Trigonal Cu3NiSi4 from first principles

Cu3NiSi4 was modelled from Mn3FeSi4 (R3; itself made from MnSi by substitution) by replacing Mn by Cu, then replacing Fe by Ni.

Method
PBE: plane-wave DFT (Quantum ESPRESSO), gave the structure
PET-OMat-S: machine-learned potential, relaxed for itself

Computing times, on virtual CPUs of a shared server
Method | k-points | One run
PBE (Quantum ESPRESSO) | 8×8×8 | 1.7 min on 8 CPUs
r2SCAN (GPAW) | 8×8×8 | not given
PET-OMat-S | n/a | under 1 s on 1 CPU
One run is the wall time to compute the 8-atom cell from scratch, at fixed geometry with those k-points, plus any analysis of its bands, orbitals and charges, which differs between methods.

The cell's proportions changed by 33% as it relaxed. A machine-learned potential finds that this structure, once disturbed, distorts and gains at least 14 meV per atom. The density of states is a broadened average over interpolated bands, and can be 20% or more from the value at the Fermi level itself. The properties listed below are for a state with no moment on Ni.

Properties
Method | Formation energy (eV/atom) | Volume per atom (Å³) | Density of states at E_F (states/eV per atom)
PBE | 0.053 | 13.01 | 0.33
PET-OMat-S | 0.052 | 12.97 | n/a

It has no band gap in PBE. BLYP in the program VASP has no result, as its relaxation didn't settle in 14 steps.

Stability
At 0 K, PET-OMat-S finds almost no stiffness against one strain. In PBE it is unstable against its elements.

Structure
The crystal is trigonal, R3 (No. 146, hexagonal axes), with a = 7.522 Å, c = 6.370 Å. Its sites are Si 9b (0.4762, 0.0523, 0.239), 3a (0, 0, 0.270); Cu 9b (0.2234, 0.3358, 0.120); Ni 3a (0, 0, 0.653).